Relaxed structures: Zr2NbN3

Biaxial strain was applied to Zr2NbN3 in the (0001) plane. Positive strain is tensile. Indices refer to the conventional cell of the ordered crystal (P-3m1). On the cubic axes of the simpler crystal in which Zr and Nb aren't told apart, (0001) is of the type {111}. The atoms and the rest of the lattice relaxed, so that the only stress is the imposed one.

Zr2NbN3 (P-3m1), -2% biaxial strain in the (0001) plane, relaxed in PBEsol (VASP):
{"group": "P-3m1", "cell": {"a": 3.12, "c": 7.905}, "sites": [["N", "1b", 0, 0, 0.5], ["N", "2d", "1/3", "2/3", 0.8405], ["Nb", "1a", 0, 0, 0], ["Zr", "2d", "1/3", "2/3", 0.3288]]}

Zr2NbN3 (P-3m1), -1% biaxial strain in the (0001) plane, relaxed in PBEsol (VASP):
{"group": "P-3m1", "cell": {"a": 3.151, "c": 7.827}, "sites": [["N", "1b", 0, 0, 0.5], ["N", "2d", "1/3", "2/3", 0.8404], ["Nb", "1a", 0, 0, 0], ["Zr", "2d", "1/3", "2/3", 0.3282]]}

Zr2NbN3 (P-3m1), +1% biaxial strain in the (0001) plane, relaxed in PBEsol (VASP):
{"group": "P-3m1", "cell": {"a": 3.215, "c": 7.681}, "sites": [["N", "1b", 0, 0, 0.5], ["N", "2d", "1/3", "2/3", 0.8401], ["Nb", "1a", 0, 0, 0], ["Zr", "2d", "1/3", "2/3", 0.327]]}

Zr2NbN3 (P-3m1), +2% biaxial strain in the (0001) plane, relaxed in PBEsol (VASP):
{"group": "P-3m1", "cell": {"a": 3.247, "c": 7.612}, "sites": [["N", "1b", 0, 0, 0.5], ["N", "2d", "1/3", "2/3", 0.8399], ["Nb", "1a", 0, 0, 0], ["Zr", "2d", "1/3", "2/3", 0.3264]]}

Zr2NbN3 (P-3m1), +2% biaxial strain in the (0001) plane, other dimensions held, relaxed in PBEsol (VASP):
{"group": "P-3m1", "cell": {"a": 3.247, "c": 7.75}, "sites": [["N", "1b", 0, 0, 0.5], ["N", "2d", "1/3", "2/3", 0.8399], ["Nb", "1a", 0, 0, 0], ["Zr", "2d", "1/3", "2/3", 0.3266]]}
